Crystal record: Mg10TlCd (C2)

This crystal was modelled from Mg10TlIn (C2; itself made from Mg5In by substitution) by replacing In by Cd.

VASP relaxed the cell in r2SCAN, with PBE PAW potentials (Mg, Cd, Tl_d), a 450 eV cutoff, Gaussian smearing of 0.1 eV. A copy was also relaxed with PBE (VASP) and the machine-learned potential PET-MAD-S 1.6.

Computing times, on virtual CPUs of a shared server
Method | k-points | One run
r2SCAN (VASP) | 6×6×3 | 3.1 min on 2 CPUs
PBE (VASP) | 6×6×3 | 2.6 min on 1 CPU
revTPSS (VASP) | 6×6×3 | 11 min on 1 CPU
PET-MAD-S 1.6 | n/a | under 1 s on 1 CPU
One run is the wall time to compute the 12-atom cell from scratch, at fixed geometry with those k-points, plus any analysis of its bands, orbitals and charges, which differs between methods.

The density of states is a broadened average over interpolated bands, and can be 20% or more from the value at the Fermi level itself.

The crystal is monoclinic (C2). Its primitive cell in POSCAR format:
Mg10TlCd
1.0
6.0452 0.0095 0.0049
3.5685 4.8796 0.0049
-2.6514 -1.3484 9.0305
Mg Cd Tl
10 1 1
Direct
0.9188 0.5872 0.7522
0.4189 0.0811 0.9181
0.4147 0.0845 0.5831
0.5011 0.5003 0.8366
0.0002 0.9996 0.6691
0.4128 0.0812 0.2478
0.9155 0.5853 0.4169
0.9189 0.5811 0.0819
0.0004 0.9998 0.3309
0.4997 0.4989 0.1634
0.998 0.002 0
0.501 0.499 0.5

At 0 K, PET-MAD-S 1.6 finds no imaginary vibration in a supercell of 48 atoms.

Method | Formation energy (eV/atom) | Volume per atom (Å³) | Bulk modulus (GPa) | Density of states within 0.4 eV of E_F (states/eV per atom)
r2SCAN | −0.028 | 22.18 | n/a | 0.34
PBE | −0.029 | 22.84 | n/a | 0.39
PET-MAD-S 1.6 | −0.030 | 22.41 | 40 | n/a

It has no band gap in r2SCAN.